Relaxed structures from a DFT study of interstitial C in As2Te3 (C2/m)

They can include metastable forms and reference structures, such as a clean host or a free molecule. Learned potentials proposed many of the starting structures, and made any amorphous part.

A periodic cell (As40CTe60, charge +1, atomic moments summing to 0.6 μB), relaxed in r2SCAN+rVV10:
101
Lattice="-14.6132 0 -0.0479 -6.4507 10.0542 -9.9761 -6.4507 -10.0542 -9.9761" pbc="T T T"
Te -14.763 -0.036 -19.61
As -17.318 0.004 -18.566
Te -19.927 -0.024 -17.139
Te -12.337 -1.957 -16.959
Te -12.721 2.253 -16.97
Te -23.668 -0.186 -16.715
Te -16.387 -2.015 -16.637
Te -16.432 1.993 -16.609
C -10.999 -0.606 -16.056
As -18.828 -2.004 -15.598
As -18.892 2.009 -15.62
As -11.553 4.233 -15.562
As -11.399 -4.147 -15.508
As -12.06 0.531 -14.988
As -22.486 1.949 -14.555
As -15.08 -4.031 -14.364
As -22.378 -2.037 -14.401
As -15.168 4.006 -14.409
As -15.109 0.016 -14.316
Te -10.347 2.009 -13.465
Te -17.532 -4.047 -13.369
Te -17.58 -0.025 -13.38
Te -17.619 4.015 -13.407
Te -10.18 -6.08 -13.313
Te -10.203 -2.057 -13.314
Te -10.24 6.062 -13.328
Te -21.351 0.024 -12.959
Te -21.379 3.954 -13.009
Te -14.006 -6.044 -12.86
Te -21.278 -4.054 -12.871
Te -14.053 6.021 -12.924
Te -14.036 -2.019 -12.827
Te -14.132 2.066 -12.767
As -16.631 5.987 -11.507
As -9.257 -8.051 -11.358
As -16.62 -6.033 -11.413
As -9.309 -4.01 -11.41
As -16.646 -2.005 -11.437
As -9.324 -0.035 -11.366
As -16.723 2.005 -11.432
As -9.306 8.09 -11.417
As -9.309 4.118 -11.291
Te -19.191 -2.01 -10.362
Te -19.169 5.983 -10.39
Te -11.822 -8.055 -10.329
Te -19.152 -6.056 -10.322
Te -11.84 -4.039 -10.325
Te -11.873 -0.006 -10.32
Te -19.252 2.009 -10.321
Te -11.867 4.048 -10.3
Te -11.842 8.052 -10.328
Te -15.579 7.975 -9.815
Te -15.668 -8.06 -9.678
Te -15.654 -4 -9.702
Te -8.361 -1.978 -9.679
Te -15.698 0.025 -9.715
Te -15.682 3.989 -9.74
Te -8.329 6.035 -9.653
Te -8.314 -6.042 -9.636
Te -8.373 2.021 -9.647
As -18.067 7.923 -8.747
As -18.188 -8.056 -8.595
As -10.857 -6.045 -8.589
As -18.18 -3.963 -8.626
As -10.922 -2.006 -8.582
As -18.23 0.019 -8.625
As -10.914 2.027 -8.579
As -18.203 3.975 -8.625
As -10.905 6.069 -8.552
Te -13.5 -6.037 -7.167
Te -13.496 -2.006 -7.161
Te -13.461 6.041 -7.156
Te -6.194 -3.908 -7.131
Te -6.221 0.028 -7.108
Te -13.514 2.019 -7.135
Te -6.175 4.025 -7.07
Te -17.266 -5.989 -6.674
Te -17.28 -1.975 -6.69
Te -17.287 1.989 -6.684
Te -17.174 5.945 -6.687
Te -9.975 -4.02 -6.648
Te -9.986 0.011 -6.65
Te -9.979 4.013 -6.646
As -12.428 -4.03 -5.639
As -5.105 -1.943 -5.603
As -12.429 0.003 -5.629
As -5.116 2 -5.605
As -12.419 4.017 -5.623
As -15.982 -4.036 -4.468
As -8.66 -2 -4.454
As -15.892 -0.009 -4.399
As -8.643 2.017 -4.421
As -15.89 3.997 -4.396
Te -11.1 -2.005 -3.423
Te -11.085 2.004 -3.391
Te -3.73 0.008 -3.338
Te -14.85 -2.044 -2.923
Te -7.56 -0.001 -2.929
Te -14.814 1.984 -2.874
As -10.164 -0.012 -1.49
Te -12.683 -0.051 -0.361

A periodic cell (As40CTe60, charge +2), relaxed in r2SCAN+rVV10:
101
Lattice="-14.6132 0 -0.0479 -6.4507 10.0542 -9.9761 -6.4507 -10.0542 -9.9761" pbc="T T T"
Te -14.781 -0.011 -19.622
As -17.356 -0.002 -18.581
Te -19.933 -0.023 -17.152
Te -12.328 -1.929 -16.908
Te -12.701 2.177 -16.929
Te -16.399 -2 -16.663
Te -23.665 -0.184 -16.742
Te -16.451 2.004 -16.631
C -10.941 -0.645 -15.983
As -18.843 -1.998 -15.616
As -18.9 2.016 -15.622
As -11.56 4.216 -15.577
As -11.334 -4.187 -15.47
As -12.02 0.515 -14.91
As -22.464 1.965 -14.546
As -15.08 -4.02 -14.37
As -22.389 -2.017 -14.408
As -15.18 4.015 -14.431
As -15.124 0.014 -14.33
Te -10.324 2.048 -13.455
Te -10.245 -6.07 -13.37
Te -17.539 -4.047 -13.383
Te -10.255 -2.043 -13.393
Te -17.592 -0.027 -13.402
Te -17.635 4.021 -13.433
Te -10.243 6.073 -13.334
Te -21.35 0.02 -12.951
Te -21.378 3.973 -13.009
Te -14.024 -6.035 -12.869
Te -21.313 -4.014 -12.924
Te -14.08 6.034 -12.943
Te -14.047 -2.01 -12.828
Te -14.148 2.076 -12.793
As -16.735 2.018 -11.458
As -16.651 6.001 -11.53
As -9.285 -8.089 -11.355
As -16.625 -6.015 -11.442
As -9.347 -4.035 -11.395
As -16.658 -1.998 -11.449
As -9.345 0.005 -11.356
As -9.317 8.086 -11.435
As -9.319 4.149 -11.303
Te -19.208 -2.008 -10.383
Te -19.197 5.991 -10.415
Te -11.861 8.057 -10.35
Te -11.852 -8.052 -10.345
Te -19.173 -6.041 -10.341
Te -11.871 -4.035 -10.336
Te -11.892 0.011 -10.332
Te -19.265 2.016 -10.343
Te -11.88 4.064 -10.326
Te -15.7 3.999 -9.769
Te -15.612 7.994 -9.846
Te -15.686 -8.055 -9.705
Te -15.666 -3.992 -9.719
Te -8.395 -1.982 -9.696
Te -15.713 0.029 -9.741
Te -8.39 2.021 -9.662
Te -8.331 6.054 -9.655
Te -8.351 -6.03 -9.648
As -18.114 7.947 -8.79
As -18.214 -8.041 -8.651
As -18.249 0.022 -8.656
As -18.223 3.988 -8.651
As -10.903 -6.051 -8.59
As -18.192 -3.958 -8.633
As -10.951 -1.997 -8.589
As -10.94 2.047 -8.592
As -10.92 6.074 -8.575
Te -13.518 -6.035 -7.17
Te -6.214 -3.932 -7.154
Te -13.521 -1.992 -7.169
Te -13.528 2.032 -7.158
Te -13.465 6.046 -7.185
Te -6.242 0.016 -7.136
Te -6.173 4.018 -7.059
Te -17.279 -5.99 -6.697
Te -10.002 -4.014 -6.667
Te -17.3 -1.971 -6.701
Te -10.009 0.02 -6.668
Te -17.294 1.992 -6.707
Te -9.989 4.028 -6.675
Te -17.16 5.962 -6.727
As -12.45 -4.017 -5.645
As -5.138 -1.955 -5.634
As -12.451 0.015 -5.641
As -5.126 1.98 -5.626
As -12.431 4.025 -5.646
As -15.988 -4.016 -4.487
As -8.689 -1.995 -4.486
As -8.659 2.029 -4.454
As -15.949 4.022 -4.458
As -15.925 0.013 -4.433
Te -11.128 -1.993 -3.449
Te -3.754 0.009 -3.352
Te -11.099 2.023 -3.425
Te -7.592 0.009 -2.956
Te -14.867 -2.014 -2.941
Te -14.853 2.035 -2.917
As -10.184 0.002 -1.533
Te -12.72 -0.028 -0.406

A periodic cell (As20CTe30, charge +2), relaxed in r2SCAN+rVV10:
51
Lattice="-0.8559 0 9.9521 7.3066 -10.0542 0.0239 7.3066 10.0542 0.0239" pbc="T T T"
Te 12.742 0 0.328
Te 5.494 6.008 0.291
Te 5.471 -5.968 0.4
Te 5.329 -2.002 0.453
Te 5.41 1.974 0.536
As 10.197 0.117 1.269
As 10.205 -4.02 1.403
As 2.668 -2.113 1.379
As 2.865 2.044 1.462
As 10.287 4.102 1.571
Te 7.49 -7.943 2.789
Te 7.619 -3.895 2.755
Te 7.545 3.979 2.772
Te 7.464 8.048 2.776
Te 7.62 -0.031 2.861
Te 3.715 4.123 3.291
Te 3.612 -3.958 3.448
Te 11.068 2.036 3.379
Te 11.208 -1.982 3.463
Te 3.649 0.021 3.523
As 8.558 -5.995 4.319
As 8.653 -2.009 4.33
As 8.607 2.013 4.288
As 8.399 6.042 4.262
As 1.152 0.23 4.402
As 4.467 2.005 5.323
As 4.939 6.38 5.345
As 5.264 -5.892 5.684
As 12.552 0.1 5.665
As 5.478 -1.918 5.912
Te 1.933 2.032 6.549
Te 10.036 -4.055 6.65
Te 2.969 -1.961 6.604
Te 10.099 0.061 6.616
C 5.746 1.614 6.623
Te 10.108 4.07 6.668
Te 6.217 8.082 7.005
Te 6.314 3.558 7.12
Te 6.219 -7.944 7.208
Te 6.301 -4.015 7.313
Te 6.579 -0.054 7.589
As 10.916 -1.946 8.5
As 3.617 -3.977 8.577
As 10.91 2.131 8.618
As 3.815 4.041 8.693
As 3.615 -0.095 8.783
Te 8.498 -6.014 9.614
Te 8.389 -1.991 9.599
Te 1.081 -0.028 9.631
Te 8.378 2.089 9.634
Te 8.368 6.02 9.609

A periodic cell (As40CTe60, charge +2), relaxed in r2SCAN+rVV10:
101
Lattice="-14.6132 0 -0.0479 -6.4507 10.0542 -9.9761 -6.4507 -10.0542 -9.9761" pbc="T T T"
Te -14.803 -0.005 -19.67
As -17.332 0.003 -18.587
Te -12.648 -2.003 -17.12
Te -19.945 0.005 -17.105
Te -12.676 2.021 -17.145
Te -23.756 -0.008 -16.658
Te -16.415 -2.013 -16.63
Te -16.408 2.011 -16.643
As -11.616 4.053 -15.654
As -11.541 -3.991 -15.591
As -18.859 -2.008 -15.626
As -11.613 0.038 -15.622
As -18.829 1.985 -15.6
As -22.846 2.029 -14.84
As -15.059 -4.02 -14.367
As -15.041 -0.025 -14.376
As -15.101 4.015 -14.406
As -22.33 -2.002 -14.295
Te -17.504 -4.012 -13.369
Te -17.486 -0.009 -13.373
C -21.694 1.629 -13.372
Te -10.436 2.034 -13.373
Te -10.24 -6.007 -13.33
Te -10.184 -1.986 -13.336
Te -17.528 4.018 -13.335
Te -10.253 6.024 -13.349
Te -14.028 -6.056 -12.866
Te -13.975 -2.027 -12.851
Te -14.031 2.021 -12.863
Te -21.164 3.555 -12.86
Te -14.024 6.03 -12.887
Te -21.307 -4.03 -12.848
Te -21.101 -0.154 -12.563
As -9.326 -8.029 -11.387
As -16.587 -6.039 -11.446
As -9.343 -4.04 -11.367
As -16.594 -2.019 -11.404
As -16.58 2.009 -11.44
As -9.246 3.973 -11.362
As -16.56 6.026 -11.438
As -9.306 8.046 -11.441
As -9.399 -0.059 -11.31
Te -19.182 -6.005 -10.396
Te -19.148 -1.976 -10.384
Te -19.146 6.018 -10.375
Te -11.868 -8.043 -10.309
Te -11.885 -4.028 -10.312
Te -11.876 -0.01 -10.297
Te -19.148 2.022 -10.338
Te -11.782 4.033 -10.35
Te -11.851 8.05 -10.331
Te -15.665 -8.047 -9.709
Te -15.659 -4.044 -9.681
Te -15.631 0.005 -9.692
Te -15.604 4.032 -9.703
Te -8.322 6.022 -9.698
Te -15.656 8.056 -9.715
Te -8.372 -6.019 -9.637
Te -8.406 -2.002 -9.62
Te -8.363 1.987 -9.594
As -18.227 -8.026 -8.683
As -18.258 -4.044 -8.693
As -18.202 0.106 -8.697
As -18.239 8.013 -8.729
As -10.923 -6.045 -8.566
As -10.96 -2.052 -8.555
As -18.126 4.082 -8.579
As -10.875 6.075 -8.606
As -10.881 2.026 -8.513
Te -6.236 -3.926 -7.181
Te -13.464 6.046 -7.179
Te -13.522 -6.067 -7.112
Te -13.534 -2.017 -7.127
Te -6.16 0.004 -7.084
Te -13.494 2.028 -7.136
Te -6.149 4.037 -7.12
Te -17.378 -5.922 -6.828
Te -17.252 2.033 -6.671
Te -9.976 4.023 -6.655
Te -17.259 6.07 -6.687
Te -10.034 -4.021 -6.632
Te -17.238 -1.981 -6.584
Te -10.015 -0.003 -6.629
As -12.481 -4.035 -5.624
As -5.144 -2.007 -5.588
As -12.447 0.016 -5.598
As -5.084 2.039 -5.596
As -12.41 4.049 -5.627
As -16.187 -3.713 -4.745
As -8.653 -2.01 -4.415
As -15.991 0.119 -4.442
As -8.663 2.001 -4.432
As -15.962 4.053 -4.421
Te -11.084 -2.019 -3.385
Te -11.1 2.02 -3.395
Te -3.805 0.034 -3.34
Te -14.933 -1.982 -3.061
Te -7.586 0.001 -2.91
Te -14.886 2.062 -2.902
As -10.164 -0.006 -1.478
Te -12.734 -0.008 -0.424

A periodic cell (As20CTe30, charge +2), relaxed in r2SCAN+rVV10:
51
Lattice="-0.8559 0 9.9521 7.3066 -10.0542 0.0239 7.3066 10.0542 0.0239" pbc="T T T"
Te 5.4 -2.017 0.346
Te 12.719 -0.038 0.344
Te 5.427 -6.074 0.397
Te 5.39 2.006 0.364
Te 5.407 6.08 0.409
As 2.843 2.053 1.283
As 2.824 -2.086 1.381
As 10.172 0.006 1.425
As 10.17 -3.972 1.526
As 10.197 3.996 1.485
Te 7.348 -7.97 2.692
Te 7.475 -3.969 2.724
Te 7.568 -0.004 2.708
Te 7.49 4.023 2.729
Te 7.494 8.079 2.789
Te 3.619 3.988 3.332
Te 3.641 -3.992 3.356
Te 10.974 -2.066 3.421
Te 3.969 0.031 3.357
Te 10.983 1.994 3.466
As 8.423 -6.03 4.181
As 8.477 2.017 4.235
As 8.472 6.023 4.24
As 8.487 -1.995 4.265
As 0.607 0.121 4.457
C 2.49 0.478 4.668
As 5.432 1.981 5.646
As 5.233 -6.064 5.741
As 5.184 6.022 5.703
As 5.278 -2.047 5.773
As 12.407 -0.005 5.782
Te 2.771 1.855 6.25
Te 2.804 -2.075 6.65
Te 10.065 4.027 6.637
Te 10.04 -4.092 6.657
Te 9.963 -0.022 6.686
Te 6.222 -8.079 7.205
Te 6.27 -4.08 7.238
Te 6.29 0.012 7.207
Te 6.24 3.999 7.179
Te 6.193 8.021 7.176
As 3.591 -4.09 8.53
As 10.818 -1.965 8.562
As 3.58 -0.129 8.609
As 10.907 2.001 8.675
As 3.651 4.172 8.692
Te 8.376 -6.033 9.603
Te 1.05 -0.05 9.555
Te 8.382 5.966 9.647
Te 8.338 -2.007 9.683
Te 8.355 2.006 9.7

A periodic cell (As40CTe60, charge +2), relaxed in r2SCAN+rVV10:
101
Lattice="-14.6132 0 -0.0479 -6.4507 10.0542 -9.9761 -6.4507 -10.0542 -9.9761" pbc="T T T"
Te -14.785 -0.06 -19.667
As -17.326 -0.007 -18.583
Te -19.908 -0.016 -17.164
Te -12.76 2.106 -17.234
Te -12.598 -2.013 -17.085
Te -16.416 -2.047 -16.641
Te -16.422 1.996 -16.614
Te -23.472 0.074 -16.541
As -11.603 4.06 -15.683
As -18.862 -2.004 -15.605
As -18.882 2.008 -15.625
As -11.499 -4.009 -15.523
As -12.304 0.103 -15.453
C -10.428 0.492 -15.242
As -22.118 1.985 -14.462
As -15.111 -4.022 -14.396
As -22.375 -2.021 -14.371
As -15.127 4.002 -14.387
As -15.19 0.003 -14.343
Te -10.135 1.905 -13.726
Te -17.563 -4.048 -13.381
Te -17.63 -0.02 -13.357
Te -17.581 4.032 -13.383
Te -10.26 5.972 -13.36
Te -10.229 -6.059 -13.332
Te -10.216 -2.046 -13.291
Te -14.037 -6.049 -12.894
Te -21.318 -4.066 -12.916
Te -14.065 -2.024 -12.859
Te -21.26 -0.011 -12.871
Te -14.058 2.007 -12.865
Te -21.294 4.04 -12.865
Te -14.031 6.009 -12.874
As -16.607 -6.027 -11.486
As -9.368 8.042 -11.454
As -9.277 -8.079 -11.384
As -9.336 -4.059 -11.434
As -16.671 -2.005 -11.433
As -16.689 2.016 -11.4
As -16.605 6.02 -11.441
As -9.336 -0.062 -11.3
As -9.296 4.075 -11.229
Te -19.167 -6.058 -10.385
Te -19.219 -2.018 -10.355
Te -11.836 -8.068 -10.327
Te -11.866 -4.061 -10.334
Te -11.875 -0.011 -10.331
Te -19.204 2.037 -10.301
Te -11.871 4.005 -10.303
Te -19.148 6.065 -10.293
Te -11.88 8.043 -10.328
Te -15.648 -8.038 -9.732
Te -8.326 -6.06 -9.66
Te -15.664 -4.015 -9.726
Te -8.377 -1.994 -9.673
Te -15.696 -0.002 -9.715
Te -15.664 3.997 -9.698
Te -15.609 8.029 -9.733
Te -8.364 1.996 -9.584
Te -8.378 6.017 -9.649
As -18.186 -8 -8.728
As -10.87 -6.053 -8.599
As -18.178 -4.009 -8.624
As -10.948 -2.045 -8.571
As -18.234 -0.012 -8.609
As -18.19 4.023 -8.572
As -10.965 6.049 -8.552
As -18.14 8.04 -8.641
As -10.926 2.002 -8.543
Te -13.496 -6.039 -7.169
Te -6.217 -3.97 -7.154
Te -13.503 -2.03 -7.161
Te -6.205 0.004 -7.093
Te -13.52 1.988 -7.135
Te -6.174 4.054 -7.076
Te -13.497 6.022 -7.139
Te -17.298 -6.014 -6.736
Te -9.974 -4.015 -6.689
Te -17.29 -2.024 -6.7
Te -17.291 1.984 -6.66
Te -10.007 4.001 -6.65
Te -10.004 -0.02 -6.638
Te -17.23 6.032 -6.646
As -12.42 -4.043 -5.644
As -5.106 -2.013 -5.592
As -12.446 -0.017 -5.614
As -5.126 2.015 -5.596
As -12.44 3.996 -5.606
As -8.656 1.989 -4.455
As -15.962 3.981 -4.465
As -15.964 -4.059 -4.434
As -8.639 -2.027 -4.423
As -15.936 -0.032 -4.442
Te -11.083 -2.021 -3.396
Te -3.775 -0.017 -3.369
Te -11.092 1.985 -3.414
Te -14.885 -2.052 -2.936
Te -7.553 -0.01 -2.938
Te -14.859 1.976 -2.942
As -10.143 -0.026 -1.488
Te -12.683 -0.034 -0.401

A periodic cell (As40CTe60, charge +4), relaxed in r2SCAN+rVV10:
101
Lattice="-14.6132 0 -0.0479 -6.4507 10.0542 -9.9761 -6.4507 -10.0542 -9.9761" pbc="T T T"
Te -14.78 0.018 -19.661
As -17.335 0.15 -18.587
Te -12.645 -2.032 -17.1
Te -12.616 2.011 -17.097
Te -19.928 0.093 -17.012
Te -16.392 2.007 -16.666
Te -16.594 -2.2 -16.645
Te -23.746 -0.03 -16.643
As -11.532 -4.017 -15.593
As -11.587 -0.016 -15.622
As -18.832 2.136 -15.612
As -11.496 4.023 -15.544
As -18.819 -1.678 -15.304
As -22.359 1.932 -14.467
As -22.355 -2.035 -14.402
As -15.04 -0.052 -14.375
As -15.127 4.005 -14.387
As -15.076 -4.052 -14.298
Te -17.557 -0.014 -13.488
Te -17.55 4.009 -13.365
Te -10.211 6.012 -13.404
Te -10.191 -6.021 -13.316
Te -17.53 -4.039 -13.29
Te -10.183 -2.03 -13.326
Te -10.172 1.972 -13.339
Te -21.277 -4.036 -12.895
Te -21.278 -0.044 -12.898
Te -14.024 1.962 -12.924
Te -21.35 3.973 -12.942
Te -14.046 6.005 -12.857
Te -13.99 -6.046 -12.816
Te -14 -2.034 -12.836
As -9.224 3.838 -11.543
As -16.642 6.028 -11.465
As -9.215 8.196 -11.54
As -9.245 -7.972 -11.397
As -16.618 -6.045 -11.383
As -9.253 -4.038 -11.421
As -16.63 -2.08 -11.382
As -9.253 -0.106 -11.397
As -16.599 2.065 -11.295
Te -11.893 3.889 -10.451
Te -11.808 -4.025 -10.351
Te -11.917 8.141 -10.439
Te -11.824 -8.003 -10.337
Te -19.156 -6.043 -10.311
Te -19.159 -2.016 -10.301
Te -11.812 -0.053 -10.338
Te -19.167 1.993 -10.315
Te -19.208 6.026 -10.337
Te -15.637 -8.076 -9.676
Te -8.299 -6.016 -9.655
Te -15.652 -4.028 -9.7
Te -15.642 0.012 -9.67
Te -8.333 1.967 -9.676
Te -15.67 4.027 -9.691
Te -8.272 6.016 -9.698
Te -15.673 8.02 -9.708
Te -8.303 -2.04 -9.643
As -10.832 6.023 -9.373
As -18.199 -8.06 -8.599
As -10.844 -5.978 -8.601
As -18.214 -4.035 -8.587
As -10.846 -2.064 -8.592
As -18.197 -0.001 -8.591
As -10.868 1.857 -8.616
As -18.257 4.057 -8.608
As -18.239 8.035 -8.625
C -11.136 6.013 -7.43
Te -13.467 -5.983 -7.18
Te -13.475 -2.047 -7.175
Te -6.137 -4.029 -7.069
Te -6.169 -0.017 -7.109
Te -13.532 1.899 -7.106
Te -6.19 4.034 -7.113
Te -13.269 5.951 -7.07
Te -17.239 -6.06 -6.682
Te -9.946 -4.029 -6.664
Te -17.236 -2.018 -6.666
Te -9.965 -0.003 -6.667
Te -17.27 6.024 -6.727
Te -17.291 2.019 -6.633
Te -10.179 4.171 -6.641
As -12.396 -4.015 -5.639
As -5.057 -2.026 -5.573
As -12.427 -0.083 -5.648
As -5.137 2.017 -5.631
As -12.515 3.752 -5.448
As -15.981 -4.037 -4.538
As -15.95 0.052 -4.525
As -8.642 -2.041 -4.403
As -8.593 2.009 -4.363
As -15.915 4.018 -4.43
Te -11.077 -2.019 -3.391
Te -3.734 0.021 -3.354
Te -11.07 2.009 -3.443
Te -14.915 -1.999 -2.973
Te -7.56 -0.016 -2.904
Te -14.851 2.016 -2.939
As -10.168 -0.049 -1.385
Te -12.723 -0.004 -0.362

A periodic cell (As20CTe30, charge +4), relaxed in r2SCAN+rVV10:
51
Lattice="-0.8559 0 9.9521 7.3066 -10.0542 0.0239 7.3066 10.0542 0.0239" pbc="T T T"
Te 5.04 -6.034 0.313
Te 5.355 -1.956 0.254
Te 12.692 -0.057 0.417
Te 5.389 2.11 0.366
Te 5.385 5.987 0.374
C 10.137 3.958 0.483
As 10.123 -4.055 1.388
As 2.883 -1.777 1.423
As 10.168 -0.166 1.425
As 2.789 2.163 1.353
As 9.879 3.944 2.433
Te 7.422 -4.072 2.628
Te 7.349 -0.171 2.638
Te 7.429 -7.997 2.685
Te 7.362 3.851 3.008
Te 7.585 8.069 3.032
Te 3.856 -3.986 3.343
Te 10.894 -2.045 3.344
Te 3.704 0.069 3.3
Te 3.548 4.063 3.319
Te 10.748 1.778 3.714
As 8.362 -6.022 4.204
As 8.368 -2.114 4.159
As 1.226 0.189 4.236
As 8.131 1.667 4.361
As 8.889 6.464 4.702
As 5.292 -6.055 5.743
As 5.231 -2.024 5.704
As 5.332 2.006 5.77
As 5.467 6.032 5.803
As 12.858 -0.065 5.867
Te 10.257 -3.992 6.546
Te 2.648 -1.92 6.527
Te 10.291 -0.081 6.503
Te 2.814 2.05 6.482
Te 10.119 3.965 6.557
Te 6.209 -4.005 7.233
Te 6.246 -0.069 7.212
Te 6.35 -8.031 7.306
Te 6.358 3.984 7.294
Te 6.44 7.978 7.395
As 3.515 -4.007 8.437
As 10.934 1.832 8.505
As 3.599 4.076 8.483
As 10.94 -2.119 8.616
As 3.624 0.201 8.685
Te 8.365 -5.996 9.535
Te 8.375 -2.001 9.529
Te 1.044 0.044 9.6
Te 8.433 2.113 9.58
Te 8.354 5.804 9.647

A periodic cell (As40CTe60, charge +4), relaxed in r2SCAN+rVV10:
101
Lattice="-14.6132 0 -0.0479 -6.4507 10.0542 -9.9761 -6.4507 -10.0542 -9.9761" pbc="T T T"
Te -14.776 -0.041 -19.643
As -17.29 -0.134 -18.554
Te -12.623 -2.014 -17.051
Te -12.628 2.038 -17.087
Te -19.914 -0.079 -16.959
Te -16.41 -2.053 -16.656
Te -23.741 0.009 -16.613
Te -16.38 1.908 -16.491
As -18.858 -2.142 -15.599
As -11.576 0.016 -15.58
As -11.559 4.039 -15.562
As -11.516 -4.023 -15.517
As -18.741 1.643 -15.259
As -22.389 -1.987 -14.432
As -22.364 2.006 -14.38
As -15.063 -4.061 -14.322
As -15.01 -0.035 -14.256
As -15.036 4.009 -14.238
Te -10.177 -6.043 -13.393
Te -17.546 -0.061 -13.391
Te -17.512 -4.047 -13.349
Te -10.209 -1.997 -13.317
Te -10.199 2.027 -13.323
Te -17.5 4.022 -13.274
Te -10.2 6.035 -13.322
Te -21.314 -4.007 -12.919
Te -21.303 0.007 -12.877
Te -21.297 4.016 -12.867
Te -14.018 -6.059 -12.806
Te -13.986 -2.063 -12.803
Te -13.978 1.983 -12.759
Te -13.976 6.041 -12.762
As -9.232 -8.18 -11.491
As -9.246 -3.896 -11.486
As -16.667 -6.046 -11.433
As -9.294 0.07 -11.397
As -9.284 4.02 -11.417
As -9.287 7.966 -11.391
As -16.628 -2.116 -11.27
As -16.642 2.025 -11.333
As -16.632 5.998 -11.325
Te -11.842 4.028 -10.359
Te -11.732 -7.869 -10.294
Te -19.213 -6.039 -10.312
Te -11.751 -4.227 -10.297
Te -19.176 -2.024 -10.306
Te -11.845 -0.009 -10.332
Te -19.172 2.011 -10.296
Te -19.165 6.041 -10.29
Te -11.834 8.057 -10.323
Te -15.653 -8.029 -9.655
Te -15.656 -4.049 -9.652
Te -8.33 -1.966 -9.68
Te -8.331 2.035 -9.663
Te -15.673 4.017 -9.667
Te -8.33 6.015 -9.652
Te -8.591 -6.031 -9.637
Te -15.659 -0.032 -9.634
Te -15.649 8.072 -9.625
C -10.775 -6.039 -9.483
As -18.249 -8.014 -8.575
As -18.243 -4.032 -8.581
As -10.853 -1.857 -8.587
As -18.212 0.002 -8.556
As -10.873 2.081 -8.61
As -18.247 4.026 -8.554
As -10.875 5.994 -8.602
As -18.21 8.055 -8.553
As -11.148 -6.046 -7.556
Te -13.499 2.063 -7.195
Te -13.497 6.001 -7.183
Te -6.183 -4.029 -7.118
Te -6.183 0.026 -7.089
Te -6.154 4.03 -7.051
Te -13.456 -1.926 -6.987
Te -13.589 -6.09 -6.949
Te -17.293 -6.032 -6.695
Te -9.959 0.036 -6.701
Te -17.26 1.996 -6.672
Te -9.986 4.018 -6.692
Te -17.257 6.034 -6.658
Te -17.31 -2.018 -6.644
Te -9.925 -3.94 -6.542
As -12.436 4.033 -5.655
As -5.152 -2.001 -5.617
As -12.405 0.154 -5.645
As -5.06 2.032 -5.543
As -12.258 -3.624 -5.274
As -15.92 4.014 -4.484
As -15.918 -4.034 -4.402
As -15.933 -0.045 -4.449
As -8.646 2.014 -4.362
As -8.55 -2.009 -4.294
Te -11.093 -1.959 -3.439
Te -11.085 2.022 -3.362
Te -3.759 -0.009 -3.335
Te -14.85 1.979 -2.951
Te -14.845 -2.035 -2.904
Te -7.547 0.021 -2.856
As -10.164 0.089 -1.275
Te -12.722 0.002 -0.318

A periodic cell (As20CTe30, charge +4), relaxed in r2SCAN+rVV10:
51
Lattice="-0.8559 0 9.9521 7.3066 -10.0542 0.0239 7.3066 10.0542 0.0239" pbc="T T T"
Te 5.3 6.012 0.238
Te 5.45 -2.102 0.438
Te 12.682 0.029 0.431
Te 5.325 2.028 0.365
Te 5.482 -5.994 0.465
As 10.027 -3.939 1.009
As 10.106 0.217 1.308
As 2.855 -2.177 1.408
As 2.789 1.765 1.396
As 10.223 4.067 1.435
Te 7.318 0.216 2.515
Te 7.419 4.092 2.603
Te 7.448 7.945 2.65
Te 7.491 -8.213 2.997
Te 3.662 -0.032 3.322
Te 3.58 -4.039 3.426
Te 7.83 -3.889 3.38
Te 10.833 1.974 3.428
Te 10.771 -2.038 3.524
Te 3.496 4.231 3.459
As 8.298 2.11 4.121
C 9.873 -3.944 4.189
As 1.189 -0.264 4.227
As 8.351 5.991 4.203
As 8.261 -1.424 4.312
As 8.654 -6.684 4.798
As 5.156 1.999 5.63
As 5.329 6.051 5.734
As 5.517 -6.008 5.807
As 5.425 -2.007 5.805
As 12.663 0.024 5.768
Te 10.043 -4.005 6.416
Te 2.919 -2.074 6.61
Te 2.659 1.847 6.579
Te 10.3 4.025 6.589
Te 10.196 0.117 6.669
Te 6.237 0.107 7.218
Te 6.205 3.987 7.153
Te 6.377 -8.062 7.304
Te 6.463 -3.991 7.329
Te 6.293 8.037 7.256
As 10.928 -1.785 8.549
As 3.737 -4.115 8.569
As 3.65 -0.24 8.646
As 10.998 2.127 8.57
As 3.567 3.913 8.586
Te 8.338 -1.86 9.427
Te 8.294 -6.051 9.548
Te 8.417 2.131 9.544
Te 1.048 -0.129 9.618
Te 8.473 5.975 9.579

A periodic cell (As20CTe30), relaxed in r2SCAN+rVV10:
51
Lattice="-0.8559 0 9.9521 7.3066 -10.0542 0.0239 7.3066 10.0542 0.0239" pbc="T T T"
Te 5.454 -2.021 0.307
Te 5.498 6.016 0.347
Te 5.454 -6.036 0.354
Te 12.759 -0.001 0.407
Te 5.355 1.975 0.374
As 10.289 -3.979 1.431
As 2.977 -2.126 1.354
As 10.239 0.029 1.436
As 2.841 2.016 1.403
As 10.229 3.983 1.379
Te 7.597 -3.841 2.758
Te 7.529 -0.009 2.787
Te 7.525 3.963 2.757
Te 7.46 -7.67 2.904
Te 7.716 7.922 2.893
Te 3.539 -0.118 3.318
Te 3.805 -4.103 3.384
Te 11.127 -1.963 3.44
Te 3.761 4.044 3.409
Te 11.004 1.997 3.45
C 1.556 -0.609 3.723
As 8.6 -5.745 4.303
As 8.641 -1.923 4.288
As 8.517 1.976 4.258
As 8.646 5.809 4.283
As 0.53 0.562 4.724
As 5.144 -1.984 5.688
As 12.446 0.03 5.745
As 5.096 1.969 5.673
As 5.204 6.002 5.677
As 5.225 -6.022 5.763
Te 2.703 -2.061 6.63
Te 2.619 1.983 6.592
Te 10.079 -4.022 6.663
Te 10.064 3.994 6.669
Te 9.987 -0.018 6.759
Te 6.24 -3.977 7.148
Te 6.228 3.961 7.103
Te 6.241 8.048 7.104
Te 6.141 0.029 7.174
Te 6.154 -8.036 7.294
As 3.621 -3.996 8.517
As 10.963 -1.969 8.577
As 3.52 -0.04 8.567
As 10.895 1.998 8.606
As 3.629 4.025 8.591
Te 8.408 5.971 9.609
Te 8.426 -5.956 9.66
Te 8.451 -2.013 9.658
Te 1.029 -0.05 9.681
Te 8.357 1.991 9.697
